Relaxed structures: Y4As3Sb

In Y4As3Sb, one As atom in 12 (site 1 of 2) was replaced by S, Se or Te. All runs used one cell of 32 atoms, in which the atoms and the lattice relaxed.

Y4As3Sb (Cmmm), relaxed in HSE06:
{"group": "Cmmm", "cell": {"a": 8.372, "b": 11.825, "c": 4.173}, "sites": [["As", "2d", 0, 0, 0.5], ["As", "4e", 0.25, 0.25, 0], ["Sb", "2c", 0, 0.5, 0.5], ["Y", "4g", 0.2394, 0, 0], ["Y", "4j", 0, 0.2449, 0.5]]}

Y4As3Sb (Cmmm), relaxed in HSE12s:
{"group": "Cmmm", "cell": {"a": 8.376, "b": 11.831, "c": 4.175}, "sites": [["As", "2d", 0, 0, 0.5], ["As", "4e", 0.25, 0.25, 0], ["Sb", "2c", 0, 0.5, 0.5], ["Y", "4g", 0.2394, 0, 0], ["Y", "4j", 0, 0.2449, 0.5]]}

S substituting for As (site 1 of 2) in Y4As3Sb (Cmmm), 1 in 12, relaxed in r2SCAN:
{"group": "Immm", "cell": {"a": 8.36, "b": 11.818, "c": 16.687}, "sites": [["As", "2c", 0, 0, 0.5], ["As", "4i", 0, 0, 0.2494], ["As", "16o", 0.2487, 0.2489, 0.1245], ["S", "2a", 0, 0, 0], ["Sb", "2b", 0, 0.5, 0.5], ["Sb", "2d", 0, 0.5, 0], ["Sb", "4j", 0, 0.5, 0.2505], ["Y", "4g", 0, 0.2457, 0], ["Y", "4h", 0, 0.2447, 0.5], ["Y", "8l", 0, 0.2448, 0.2498], ["Y", "8m", 0.2393, 0, 0.375], ["Y", "8m", 0.2398, 0, 0.1253]]}

S substituting for As (site 1 of 2) in Y4As3Sb (Cmmm), 1 in 12, relaxed in PBEsol:
{"group": "Immm", "cell": {"a": 8.251, "b": 11.659, "c": 16.459}, "sites": [["As", "2c", 0, 0, 0.5], ["As", "4i", 0, 0, 0.2495], ["As", "16o", 0.2488, 0.2491, 0.1246], ["S", "2a", 0, 0, 0], ["Sb", "2b", 0, 0.5, 0.5], ["Sb", "2d", 0, 0.5, 0], ["Sb", "4j", 0, 0.5, 0.2509], ["Y", "4g", 0, 0.2445, 0], ["Y", "4h", 0, 0.2444, 0.5], ["Y", "8l", 0, 0.2447, 0.2499], ["Y", "8m", 0.2381, 0, 0.1247], ["Y", "8m", 0.2392, 0, 0.3749]]}

S substituting for As (site 1 of 2) in Y4As3Sb (Cmmm), 1 in 12, relaxed in HSE06:
{"group": "Immm", "cell": {"a": 8.341, "b": 11.791, "c": 16.65}, "sites": [["As", "2c", 0, 0, 0.5], ["As", "4i", 0, 0, 0.2494], ["As", "16o", 0.2487, 0.2489, 0.1245], ["S", "2a", 0, 0, 0], ["Sb", "2b", 0, 0.5, 0.5], ["Sb", "2d", 0, 0.5, 0], ["Sb", "4j", 0, 0.5, 0.2505], ["Y", "4g", 0, 0.2457, 0], ["Y", "4h", 0, 0.2448, 0.5], ["Y", "8l", 0, 0.245, 0.2498], ["Y", "8m", 0.2396, 0, 0.375], ["Y", "8m", 0.2399, 0, 0.1253]]}

S substituting for As (site 1 of 2) in Y4As3Sb (Cmmm), 1 in 12, relaxed in HSE12s:
{"group": "Immm", "cell": {"a": 8.344, "b": 11.796, "c": 16.657}, "sites": [["As", "2c", 0, 0, 0.5], ["As", "4i", 0, 0, 0.2494], ["As", "16o", 0.2487, 0.2488, 0.1245], ["S", "2a", 0, 0, 0], ["Sb", "2b", 0, 0.5, 0.5], ["Sb", "2d", 0, 0.5, 0], ["Sb", "4j", 0, 0.5, 0.2505], ["Y", "4g", 0, 0.2457, 0], ["Y", "4h", 0, 0.2448, 0.5], ["Y", "8l", 0, 0.245, 0.2498], ["Y", "8m", 0.2396, 0, 0.375], ["Y", "8m", 0.2399, 0, 0.1253]]}

Se substituting for As (site 1 of 2) in Y4As3Sb (Cmmm), 1 in 12, relaxed in r2SCAN:
{"group": "Immm", "cell": {"a": 8.377, "b": 11.845, "c": 16.731}, "sites": [["As", "2c", 0, 0, 0.5], ["As", "4i", 0, 0, 0.2497], ["As", "16o", 0.2491, 0.2491, 0.1247], ["Sb", "2b", 0, 0.5, 0.5], ["Sb", "2d", 0, 0.5, 0], ["Sb", "4j", 0, 0.5, 0.2486], ["Se", "2a", 0, 0, 0], ["Y", "4g", 0, 0.2484, 0], ["Y", "4h", 0, 0.2449, 0.5], ["Y", "8l", 0, 0.2446, 0.2497], ["Y", "8m", 0.2383, 0, 0.3754], ["Y", "8m", 0.2435, 0, 0.1274]]}

Se substituting for As (site 1 of 2) in Y4As3Sb (Cmmm), 1 in 12, relaxed in PBEsol:
{"group": "Immm", "cell": {"a": 8.267, "b": 11.686, "c": 16.507}, "sites": [["As", "2c", 0, 0, 0.5], ["As", "4i", 0, 0, 0.2498], ["As", "16o", 0.2492, 0.2493, 0.1247], ["Sb", "2b", 0, 0.5, 0.5], ["Sb", "2d", 0, 0.5, 0], ["Sb", "4j", 0, 0.5, 0.2487], ["Se", "2a", 0, 0, 0], ["Y", "4g", 0, 0.2475, 0], ["Y", "4h", 0, 0.2446, 0.5], ["Y", "8l", 0, 0.2445, 0.2498], ["Y", "8m", 0.2381, 0, 0.3754], ["Y", "8m", 0.2422, 0, 0.127]]}

Se substituting for As (site 1 of 2) in Y4As3Sb (Cmmm), 1 in 12, relaxed in HSE06:
{"group": "Immm", "cell": {"a": 8.358, "b": 11.818, "c": 16.695}, "sites": [["As", "2a", 0, 0, 0], ["As", "4i", 0, 0, 0.2503], ["As", "16o", 0.2491, 0.2491, 0.3754], ["Sb", "2b", 0, 0.5, 0.5], ["Sb", "2d", 0, 0.5, 0], ["Sb", "4j", 0, 0.5, 0.2515], ["Se", "2c", 0, 0, 0.5], ["Y", "4g", 0, 0.245, 0], ["Y", "4h", 0, 0.2485, 0.5], ["Y", "8l", 0, 0.2447, 0.2503], ["Y", "8m", 0.2385, 0, 0.1245], ["Y", "8m", 0.2437, 0, 0.3726]]}

Se substituting for As (site 1 of 2) in Y4As3Sb (Cmmm), 1 in 12, relaxed in HSE12s:
{"group": "Immm", "cell": {"a": 8.362, "b": 11.823, "c": 16.702}, "sites": [["As", "2c", 0, 0, 0.5], ["As", "4i", 0, 0, 0.2497], ["As", "16o", 0.2491, 0.249, 0.1246], ["Sb", "2b", 0, 0.5, 0.5], ["Sb", "2d", 0, 0.5, 0], ["Sb", "4j", 0, 0.5, 0.2485], ["Se", "2a", 0, 0, 0], ["Y", "4g", 0, 0.2485, 0], ["Y", "4h", 0, 0.245, 0.5], ["Y", "8l", 0, 0.2447, 0.2497], ["Y", "8m", 0.2385, 0, 0.3755], ["Y", "8m", 0.2437, 0, 0.1274]]}

Te substituting for As (site 1 of 2) in Y4As3Sb (Cmmm), 1 in 12, relaxed in r2SCAN:
{"group": "Immm", "cell": {"a": 8.41, "b": 11.901, "c": 16.81}, "sites": [["As", "2a", 0, 0, 0], ["As", "4i", 0, 0, 0.2497], ["As", "16o", 0.25, 0.2495, 0.3751], ["Sb", "2b", 0, 0.5, 0.5], ["Sb", "2d", 0, 0.5, 0], ["Sb", "4j", 0, 0.5, 0.255], ["Te", "2c", 0, 0, 0.5], ["Y", "4g", 0, 0.2454, 0], ["Y", "4h", 0, 0.2536, 0.5], ["Y", "8l", 0, 0.2441, 0.2505], ["Y", "8m", 0.2363, 0, 0.1239], ["Y", "8m", 0.25, 0, 0.3689]]}

Te substituting for As (site 1 of 2) in Y4As3Sb (Cmmm), 1 in 12, relaxed in PBEsol:
{"group": "Immm", "cell": {"a": 8.298, "b": 11.741, "c": 16.587}, "sites": [["As", "2a", 0, 0, 0], ["As", "4i", 0, 0, 0.2496], ["As", "16o", 0.2499, 0.2496, 0.3751], ["Sb", "2b", 0, 0.5, 0.5], ["Sb", "2d", 0, 0.5, 0], ["Sb", "4j", 0, 0.5, 0.2552], ["Te", "2c", 0, 0, 0.5], ["Y", "4g", 0, 0.245, 0], ["Y", "4h", 0, 0.2528, 0.5], ["Y", "8l", 0, 0.2441, 0.2503], ["Y", "8m", 0.2361, 0, 0.1238], ["Y", "8m", 0.2491, 0, 0.3691]]}

Te substituting for As (site 1 of 2) in Y4As3Sb (Cmmm), 1 in 12, relaxed in HSE06:
{"group": "Immm", "cell": {"a": 8.389, "b": 11.873, "c": 16.772}, "sites": [["As", "2c", 0, 0, 0.5], ["As", "4i", 0, 0, 0.2502], ["As", "16o", 0.2499, 0.2495, 0.1249], ["Sb", "2b", 0, 0.5, 0.5], ["Sb", "2d", 0, 0.5, 0], ["Sb", "4j", 0, 0.5, 0.2449], ["Te", "2a", 0, 0, 0], ["Y", "4g", 0, 0.2536, 0], ["Y", "4h", 0, 0.2455, 0.5], ["Y", "8l", 0, 0.2442, 0.2495], ["Y", "8m", 0.2364, 0, 0.3762], ["Y", "8m", 0.2498, 0.5, 0.3689]]}

Te substituting for As (site 1 of 2) in Y4As3Sb (Cmmm), 1 in 12, relaxed in HSE12s:
{"group": "Immm", "cell": {"a": 8.394, "b": 11.878, "c": 16.779}, "sites": [["As", "2c", 0, 0, 0.5], ["As", "4i", 0, 0, 0.2502], ["As", "16o", 0.2499, 0.2494, 0.1249], ["Sb", "2b", 0, 0.5, 0.5], ["Sb", "2d", 0, 0.5, 0], ["Sb", "4j", 0, 0.5, 0.2449], ["Te", "2a", 0, 0, 0], ["Y", "4g", 0, 0.2536, 0], ["Y", "4h", 0, 0.2455, 0.5], ["Y", "8l", 0, 0.2442, 0.2495], ["Y", "8m", 0.2364, 0, 0.3762], ["Y", "8m", 0.2498, 0.5, 0.3689]]}
